Relaxed structures: W3Cr2N5

In W3Cr2N5, one W atom in 12 (site 2 of 2) was replaced by Ti, V or Nb. All runs used one cell of 40 atoms, in which the atoms and the lattice relaxed.

W3Cr2N5 (P-6m2), relaxed in r2SCAN (our DFT code):
{"group": "P-6m2", "cell": {"a": 2.8, "c": 13.817}, "sites": [["Cr", "2g", 0, 0, 0.4094], ["N", "1f", "2/3", "1/3", 0.5], ["N", "2i", "2/3", "1/3", 0.1087], ["N", "2i", "2/3", "1/3", 0.3126], ["W", "1a", 0, 0, 0], ["W", "2g", 0, 0, 0.212]]}

W3Cr2N5 (P-6m2), relaxed in PBEsol (our DFT code):
{"group": "P-6m2", "cell": {"a": 2.787, "c": 13.753}, "sites": [["Cr", "2g", 0, 0, 0.409], ["N", "1d", "1/3", "2/3", 0.5], ["N", "2h", "1/3", "2/3", 0.1085], ["N", "2h", "1/3", "2/3", 0.3134], ["W", "1a", 0, 0, 0], ["W", "2g", 0, 0, 0.2121]]}

W3Cr2N5 (P-6m2), relaxed in BEEF-vdW (VASP):
{"group": "P-6m2", "cell": {"a": 2.821, "c": 13.941}, "sites": [["Cr", "2g", 0, 0, 0.4092], ["N", "1f", "2/3", "1/3", 0.5], ["N", "2i", "2/3", "1/3", 0.1086], ["N", "2i", "2/3", "1/3", 0.312], ["W", "1a", 0, 0, 0], ["W", "2g", 0, 0, 0.2119]]}

W3Cr2N5 (P-6m2), relaxed in r2SCAN+SOC (our DFT code):
{"group": "P-6m2", "cell": {"a": 2.801, "c": 13.812}, "sites": [["Cr", "2g", 0, 0, 0.4095], ["N", "1f", "2/3", "1/3", 0.5], ["N", "2i", "2/3", "1/3", 0.1087], ["N", "2i", "2/3", "1/3", 0.3126], ["W", "1a", 0, 0, 0], ["W", "2g", 0, 0, 0.212]]}

W3Cr2N5 (P-6m2), relaxed in HSE06 (our DFT code):
{"group": "P-6m2", "cell": {"a": 2.788, "c": 13.687}, "sites": [["Cr", "2g", 0, 0, 0.4111], ["N", "1f", "2/3", "1/3", 0.5], ["N", "2i", "2/3", "1/3", 0.11], ["N", "2i", "2/3", "1/3", 0.3142], ["W", "1a", 0, 0, 0], ["W", "2g", 0, 0, 0.213]]}

Ti substituting for W (site 2 of 2) in W3Cr2N5 (P-6m2), 1 in 12, relaxed in r2SCAN (our DFT code):
{"group": "P-6m2", "cell": {"a": 5.614, "c": 13.702}, "sites": [["Cr", "2g", 0, 0, 0.4086], ["Cr", "6n", 0.5002, 0.0004, 0.4092], ["N", "1d", "1/3", "2/3", 0.5], ["N", "2h", "1/3", "2/3", 0.1051], ["N", "2h", "1/3", "2/3", 0.3101], ["N", "3k", 0.333, 0.1665, 0.5], ["N", "6n", 0.3329, 0.1665, 0.1049], ["N", "6n", 0.3335, 0.1668, 0.3104], ["Ti", "1a", 0, 0, 0], ["W", "2g", 0, 0, 0.2086], ["W", "3j", 0.0007, 0.5004, 0], ["W", "6n", 0.5001, 0.0002, 0.2102]]}

Ti substituting for W (site 2 of 2) in W3Cr2N5 (P-6m2), 1 in 12, relaxed in PBEsol (our DFT code):
{"group": "P-6m2", "cell": {"a": 5.584, "c": 13.645}, "sites": [["Cr", "2g", 0, 0, 0.4082], ["Cr", "6n", 0.5001, 0.0003, 0.4086], ["N", "1d", "1/3", "2/3", 0.5], ["N", "2h", "1/3", "2/3", 0.1052], ["N", "2h", "1/3", "2/3", 0.3111], ["N", "3k", 0.3332, 0.1666, 0.5], ["N", "6n", 0.3325, 0.1663, 0.1049], ["N", "6n", 0.3335, 0.1667, 0.3114], ["Ti", "1a", 0, 0, 0], ["W", "2g", 0, 0, 0.2087], ["W", "3j", 0.0003, 0.5001, 0], ["W", "6n", 0.5001, 0.0003, 0.2103]]}

Ti substituting for W (site 2 of 2) in W3Cr2N5 (P-6m2), 1 in 12, relaxed in BEEF-vdW (VASP):
{"group": "P-6m2", "cell": {"a": 5.653, "c": 13.828}, "sites": [["Cr", "2g", 0, 0, 0.4083], ["Cr", "6n", 0.5001, 0.0003, 0.4089], ["N", "1d", "1/3", "2/3", 0.5], ["N", "2h", "1/3", "2/3", 0.1049], ["N", "2h", "1/3", "2/3", 0.3095], ["N", "3k", 0.3331, 0.1666, 0.5], ["N", "6n", 0.3326, 0.1663, 0.1047], ["N", "6n", 0.3335, 0.1667, 0.3098], ["Ti", "1a", 0, 0, 0], ["W", "2g", 0, 0, 0.2084], ["W", "3j", 0.0005, 0.5003, 0], ["W", "6n", 0.5002, 0.0004, 0.2101]]}

Ti substituting for W (site 2 of 2) in W3Cr2N5 (P-6m2), 1 in 12, relaxed in r2SCAN+SOC (our DFT code):
{"group": "P-6m2", "cell": {"a": 5.615, "c": 13.696}, "sites": [["Cr", "2g", 0, 0, 0.4086], ["Cr", "6n", 0.5002, 0.0004, 0.4092], ["N", "1d", "1/3", "2/3", 0.5], ["N", "2h", "1/3", "2/3", 0.105], ["N", "2h", "1/3", "2/3", 0.3101], ["N", "3k", 0.3331, 0.1666, 0.5], ["N", "6n", 0.3328, 0.1664, 0.1049], ["N", "6n", 0.3335, 0.1668, 0.3105], ["Ti", "1a", 0, 0, 0], ["W", "2g", 0, 0, 0.2086], ["W", "3j", 0.0006, 0.5003, 0], ["W", "6n", 0.5002, 0.0003, 0.2102]]}

Ti substituting for W (site 2 of 2) in W3Cr2N5 (P-6m2), 1 in 12, relaxed in HSE06 (our DFT code) (doubtful: the cells may differ in a second way, such as a distortion that only some of them made, so their differences needn't come from the stated change):
{"group": "P-6m2", "cell": {"a": 5.623, "c": 13.549}, "sites": [["Cr", "2g", 0, 0, 0.41], ["Cr", "6n", 0.5035, 0.0071, 0.4117], ["N", "1d", "1/3", "2/3", 0.5], ["N", "2h", "1/3", "2/3", 0.1061], ["N", "2h", "1/3", "2/3", 0.3088], ["N", "3k", 0.3248, 0.1624, 0.5], ["N", "6n", 0.3293, 0.1646, 0.3105], ["N", "6n", 0.3336, 0.1668, 0.1051], ["Ti", "1a", 0, 0, 0], ["W", "2g", 0, 0, 0.2079], ["W", "3j", 0.0025, 0.5013, 0], ["W", "6n", 0.0013, 0.5007, 0.2113]]}

V substituting for W (site 2 of 2) in W3Cr2N5 (P-6m2), 1 in 12, relaxed in r2SCAN (our DFT code):
{"group": "P-6m2", "cell": {"a": 5.6, "c": 13.708}, "sites": [["Cr", "2g", 0, 0, 0.4086], ["Cr", "6n", 0.5002, 0.0003, 0.409], ["N", "1d", "1/3", "2/3", 0.5], ["N", "2h", "1/3", "2/3", 0.1051], ["N", "2h", "1/3", "2/3", 0.3108], ["N", "3k", 0.3333, 0.1667, 0.5], ["N", "6n", 0.3315, 0.1658, 0.1045], ["N", "6n", 0.3329, 0.1665, 0.3106], ["V", "1a", 0, 0, 0], ["W", "2g", 0, 0, 0.208], ["W", "3j", 0.0008, 0.5004, 0], ["W", "6n", 0.5006, 0.0011, 0.2101]]}

V substituting for W (site 2 of 2) in W3Cr2N5 (P-6m2), 1 in 12, relaxed in PBEsol (our DFT code):
{"group": "P-6m2", "cell": {"a": 5.572, "c": 13.645}, "sites": [["Cr", "2g", 0, 0, 0.4081], ["Cr", "6n", 0.5001, 0.0002, 0.4084], ["N", "1d", "1/3", "2/3", 0.5], ["N", "2h", "1/3", "2/3", 0.1051], ["N", "2h", "1/3", "2/3", 0.3118], ["N", "3k", 0.3334, 0.1667, 0.5], ["N", "6n", 0.3309, 0.1655, 0.1042], ["N", "6n", 0.333, 0.1665, 0.3114], ["V", "1a", 0, 0, 0], ["W", "2g", 0, 0, 0.2081], ["W", "3j", 0.0004, 0.5002, 0], ["W", "6n", 0.5006, 0.0011, 0.2101]]}

V substituting for W (site 2 of 2) in W3Cr2N5 (P-6m2), 1 in 12, relaxed in BEEF-vdW (VASP):
{"group": "P-6m2", "cell": {"a": 5.642, "c": 13.826}, "sites": [["Cr", "2g", 0, 0, 0.4083], ["Cr", "6n", 0.5001, 0.0002, 0.4087], ["N", "1d", "1/3", "2/3", 0.5], ["N", "2h", "1/3", "2/3", 0.1049], ["N", "2h", "1/3", "2/3", 0.3102], ["N", "3k", 0.3334, 0.1667, 0.5], ["N", "6n", 0.3314, 0.1657, 0.1043], ["N", "6n", 0.3329, 0.1665, 0.3099], ["V", "1a", 0, 0, 0], ["W", "2g", 0, 0, 0.2078], ["W", "3j", 0.0006, 0.5003, 0], ["W", "6n", 0.5006, 0.0012, 0.2099]]}

V substituting for W (site 2 of 2) in W3Cr2N5 (P-6m2), 1 in 12, relaxed in r2SCAN+SOC (our DFT code):
{"group": "P-6m2", "cell": {"a": 5.601, "c": 13.701}, "sites": [["Cr", "2g", 0, 0, 0.4086], ["Cr", "6n", 0.5001, 0.0002, 0.409], ["N", "1d", "1/3", "2/3", 0.5], ["N", "2h", "1/3", "2/3", 0.1051], ["N", "2h", "1/3", "2/3", 0.3109], ["N", "3k", 0.3334, 0.1667, 0.5], ["N", "6n", 0.3315, 0.1657, 0.1045], ["N", "6n", 0.3329, 0.1665, 0.3106], ["V", "1a", 0, 0, 0], ["W", "2g", 0, 0, 0.208], ["W", "3j", 0.0007, 0.5003, 0], ["W", "6n", 0.5005, 0.0011, 0.2101]]}

Nb substituting for W (site 2 of 2) in W3Cr2N5 (P-6m2), 1 in 12, relaxed in r2SCAN (our DFT code):
{"group": "P-6m2", "cell": {"a": 5.615, "c": 13.796}, "sites": [["Cr", "2g", 0, 0, 0.4093], ["Cr", "6n", 0.5001, 0.0002, 0.4095], ["N", "1d", "1/3", "2/3", 0.5], ["N", "2h", "1/3", "2/3", 0.108], ["N", "2h", "1/3", "2/3", 0.3117], ["N", "3k", 0.3331, 0.1666, 0.5], ["N", "6n", 0.3337, 0.1668, 0.3123], ["N", "6n", 0.336, 0.168, 0.1092], ["Nb", "1a", 0, 0, 0], ["W", "2g", 0, 0, 0.2116], ["W", "3j", 0.5007, 0.0013, 0], ["W", "6n", 0.0002, 0.5001, 0.212]]}

Nb substituting for W (site 2 of 2) in W3Cr2N5 (P-6m2), 1 in 12, relaxed in PBEsol (our DFT code):
{"group": "P-6m2", "cell": {"a": 5.588, "c": 13.725}, "sites": [["Cr", "2g", 0, 0, 0.4088], ["Cr", "6n", 0.5001, 0.0001, 0.4089], ["N", "1d", "1/3", "2/3", 0.5], ["N", "2h", "1/3", "2/3", 0.1078], ["N", "2h", "1/3", "2/3", 0.3125], ["N", "3k", 0.3332, 0.1666, 0.5], ["N", "6n", 0.3336, 0.1668, 0.313], ["N", "6n", 0.3359, 0.1679, 0.1087], ["Nb", "1a", 0, 0, 0], ["W", "2g", 0, 0, 0.2115], ["W", "3j", 0.5004, 0.0008, 0], ["W", "6n", 0.0003, 0.5001, 0.2119]]}

Nb substituting for W (site 2 of 2) in W3Cr2N5 (P-6m2), 1 in 12, relaxed in BEEF-vdW (VASP):
{"group": "P-6m2", "cell": {"a": 5.656, "c": 13.91}, "sites": [["Cr", "2g", 0, 0, 0.409], ["Cr", "6n", 0.5002, 0.0003, 0.4091], ["N", "1d", "1/3", "2/3", 0.5], ["N", "2h", "1/3", "2/3", 0.1076], ["N", "2h", "1/3", "2/3", 0.3109], ["N", "3k", 0.3333, 0.1666, 0.5], ["N", "6n", 0.3337, 0.1669, 0.3116], ["N", "6n", 0.3356, 0.1678, 0.1087], ["Nb", "1a", 0, 0, 0], ["W", "2g", 0, 0, 0.2114], ["W", "3j", 0.5008, 0.0017, 0], ["W", "6n", 0.0001, 0.5001, 0.2117]]}

Nb substituting for W (site 2 of 2) in W3Cr2N5 (P-6m2), 1 in 12, relaxed in r2SCAN+SOC (our DFT code):
{"group": "P-6m2", "cell": {"a": 5.617, "c": 13.786}, "sites": [["Cr", "2g", 0, 0, 0.4094], ["Cr", "6n", 0.5001, 0.0003, 0.4095], ["N", "1d", "1/3", "2/3", 0.5], ["N", "2h", "1/3", "2/3", 0.1076], ["N", "2h", "1/3", "2/3", 0.3116], ["N", "3k", 0.3332, 0.1666, 0.5], ["N", "6n", 0.3337, 0.1668, 0.3123], ["N", "6n", 0.3359, 0.1679, 0.109], ["Nb", "1a", 0, 0, 0], ["W", "2g", 0, 0, 0.2116], ["W", "3j", 0.5011, 0.0022, 0], ["W", "6n", 0.0001, 0.5001, 0.2119]]}
